Relaxed structures: FeCoPd2

In FeCoPd2, every Co atom was replaced by Rh, Ir or Pt. Each began in the structure of FeCoPd2, and the atoms and the lattice relaxed within its symmetry.

FeCoPd2 (Fm-3m), spin-polarized, unstable to distortion according to a learned potential, relaxed in BLYP (VASP):
{"group": "Fm-3m", "cell": {"a": 6.166}, "sites": [["Co", "4b", 0, 0, 0.5], ["Fe", "4a", 0, 0, 0], ["Pd", "8c", 0.25, 0.25, 0.25]]}

FeRhPd2 (Fm-3m), spin-polarized, unstable to distortion according to a learned potential, relaxed in BLYP (VASP):
{"group": "Fm-3m", "cell": {"a": 6.287}, "sites": [["Fe", "4a", 0, 0, 0], ["Pd", "8c", 0.25, 0.25, 0.25], ["Rh", "4b", 0, 0, 0.5]]}

FeIrPd2 (Fm-3m), spin-polarized, unstable to distortion according to a learned potential, relaxed in BLYP (VASP):
{"group": "Fm-3m", "cell": {"a": 6.303}, "sites": [["Fe", "4a", 0, 0, 0], ["Ir", "4b", 0, 0, 0.5], ["Pd", "8c", 0.25, 0.25, 0.25]]}

FePtPd2 (Fm-3m), spin-polarized, unstable to distortion according to a learned potential, relaxed in BLYP (VASP):
{"group": "Fm-3m", "cell": {"a": 6.349}, "sites": [["Fe", "4a", 0, 0, 0], ["Pd", "8c", 0.25, 0.25, 0.25], ["Pt", "4b", 0, 0, 0.5]]}

FeRhPd2 (Fm-3m), held on the lattice of FeCoPd2, spin-polarized, relaxed in PBEsol (GPAW):
{"group": "Fm-3m", "cell": {"a": 5.958}, "sites": [["Fe", "4a", 0, 0, 0], ["Pd", "8c", 0.25, 0.25, 0.25], ["Rh", "4b", 0, 0, 0.5]]}

FeRhPd2 (Fm-3m), held on the lattice of FeCoPd2, spin-polarized, relaxed in BLYP (VASP):
{"group": "Fm-3m", "cell": {"a": 6.166}, "sites": [["Fe", "4a", 0, 0, 0], ["Pd", "8c", 0.25, 0.25, 0.25], ["Rh", "4b", 0, 0, 0.5]]}
